Relaxed structures: WAs2O7

Biaxial strain was applied to WAs2O7 in the (010) plane. Positive strain is tensile. Indices refer to the conventional cell of the ordered crystal (P21/c). The atoms and the rest of the lattice relaxed, so that the only stress is the imposed one.

WAs2O7 (P21/c), relaxed in LDA (VASP):
{"group": "P2_1/c", "cell": {"a": 7.148, "b": 7.36, "c": 10.415, "beta": 97.04}, "sites": [["As", "4e", 0.1985, 0.6899, 0.4902], ["As", "4e", 0.4588, 0.7237, 0.7607], ["O", "4e", 0.0247, 0.6042, 0.2967], ["O", "4e", 0.0702, 0.2289, 0.943], ["O", "4e", 0.1385, 0.5908, 0.9197], ["O", "4e", 0.3173, 0.1817, 0.7782], ["O", "4e", 0.3176, 0.6786, 0.1344], ["O", "4e", 0.3783, 0.5006, 0.759], ["O", "4e", 0.4394, 0.6951, 0.4104], ["W", "4e", 0.1566, 0.1221, 0.3291]]}

WAs2O7 (P21/c), +0.8% biaxial strain in the (010) plane, relaxed in LDA (VASP):
{"group": "P2_1/c", "cell": {"a": 7.202, "b": 7.285, "c": 10.503, "beta": 97.06}, "sites": [["As", "4e", 0.2013, 0.6888, 0.4876], ["As", "4e", 0.4594, 0.7237, 0.759], ["O", "4e", 0.0234, 0.6077, 0.2948], ["O", "4e", 0.0696, 0.2247, 0.9426], ["O", "4e", 0.1401, 0.589, 0.9205], ["O", "4e", 0.3186, 0.1773, 0.7792], ["O", "4e", 0.3198, 0.6807, 0.132], ["O", "4e", 0.3782, 0.0016, 0.2603], ["O", "4e", 0.438, 0.6928, 0.4072], ["W", "4e", 0.1567, 0.1261, 0.3299]]}

WAs2O7 (P21/c), +1.6% biaxial strain in the (010) plane, relaxed in LDA (VASP):
{"group": "P2_1/c", "cell": {"a": 7.259, "b": 7.236, "c": 10.586, "beta": 97.06}, "sites": [["As", "4e", 0.2033, 0.6894, 0.4849], ["As", "4e", 0.4598, 0.7236, 0.7568], ["O", "4e", 0.0207, 0.6093, 0.2938], ["O", "4e", 0.0701, 0.2211, 0.9416], ["O", "4e", 0.141, 0.5874, 0.9204], ["O", "4e", 0.3196, 0.175, 0.7799], ["O", "4e", 0.3231, 0.6832, 0.1292], ["O", "4e", 0.3787, 0.0034, 0.2608], ["O", "4e", 0.435, 0.6906, 0.4035], ["W", "4e", 0.1573, 0.1292, 0.3302]]}

WAs2O7 (P21/c), +2.4% biaxial strain in the (010) plane, relaxed in LDA (VASP):
{"group": "P2_1/c", "cell": {"a": 7.316, "b": 7.165, "c": 10.67, "beta": 97.06}, "sites": [["As", "4e", 0.2061, 0.6881, 0.4823], ["As", "4e", 0.4602, 0.7242, 0.7552], ["O", "4e", 0.0189, 0.6124, 0.2923], ["O", "4e", 0.0716, 0.2184, 0.9413], ["O", "4e", 0.1439, 0.5855, 0.9214], ["O", "4e", 0.3205, 0.1704, 0.7799], ["O", "4e", 0.3247, 0.6856, 0.1265], ["O", "4e", 0.3814, 0.006, 0.2629], ["O", "4e", 0.4328, 0.6895, 0.4007], ["W", "4e", 0.1583, 0.1327, 0.3306]]}

WAs2O7 (P21/c), +2.4% biaxial strain in the (010) plane, other dimensions held, relaxed in LDA (VASP):
{"group": "P2_1/c", "cell": {"a": 7.316, "b": 7.366, "c": 10.67, "beta": 97.06}, "sites": [["As", "4e", 0.201, 0.694, 0.4812], ["As", "4e", 0.4535, 0.7247, 0.7539], ["O", "4e", 0.02, 0.6111, 0.2944], ["O", "4e", 0.077, 0.2275, 0.939], ["O", "4e", 0.1395, 0.5867, 0.9184], ["O", "4e", 0.3232, 0.184, 0.7764], ["O", "4e", 0.3274, 0.6808, 0.1241], ["O", "4e", 0.376, 0.5036, 0.7592], ["O", "4e", 0.4233, 0.684, 0.3969], ["W", "4e", 0.1594, 0.1259, 0.3277]]}
